Relaxed structures: FeNi3

In FeNi3, every Fe atom was replaced by Ti or Cu. Each began in the structure of FeNi3, and the atoms and the lattice relaxed within its symmetry.

FeNi3 (Pm-3m), spin-polarized, relaxed in revPBE (GPAW):
{"group": "Pm-3m", "cell": {"a": 3.57}, "sites": [["Fe", "1b", 0.5, 0.5, 0.5], ["Ni", "3d", 0, 0, 0.5]]}

TiNi3 (Pm-3m), relaxed in PBEsol (VASP):
{"group": "Pm-3m", "cell": {"a": 3.558}, "sites": [["Ni", "3d", 0, 0, 0.5], ["Ti", "1b", 0.5, 0.5, 0.5]]}

TiNi3 (Pm-3m), relaxed in revPBE (GPAW):
{"group": "Pm-3m", "cell": {"a": 3.631}, "sites": [["Ni", "3d", 0, 0, 0.5], ["Ti", "1b", 0.5, 0.5, 0.5]]}

CuNi3 (Pm-3m), spin-polarized, relaxed in PBEsol (VASP):
{"group": "Pm-3m", "cell": {"a": 3.486}, "sites": [["Cu", "1b", 0.5, 0.5, 0.5], ["Ni", "3d", 0, 0, 0.5]]}

CuNi3 (Pm-3m), spin-polarized, relaxed in revPBE (GPAW):
{"group": "Pm-3m", "cell": {"a": 3.569}, "sites": [["Cu", "1b", 0.5, 0.5, 0.5], ["Ni", "3d", 0, 0, 0.5]]}

TiNi3 (Pm-3m), held on the lattice of FeNi3, spin-polarized, relaxed in PBEsol (VASP):
{"group": "Pm-3m", "cell": {"a": 3.488}, "sites": [["Ni", "3d", 0, 0, 0.5], ["Ti", "1b", 0.5, 0.5, 0.5]]}

TiNi3 (Pm-3m), held on the lattice of FeNi3, spin-polarized, relaxed in revPBE (GPAW):
{"group": "Pm-3m", "cell": {"a": 3.569}, "sites": [["Ni", "3d", 0, 0, 0.5], ["Ti", "1b", 0.5, 0.5, 0.5]]}
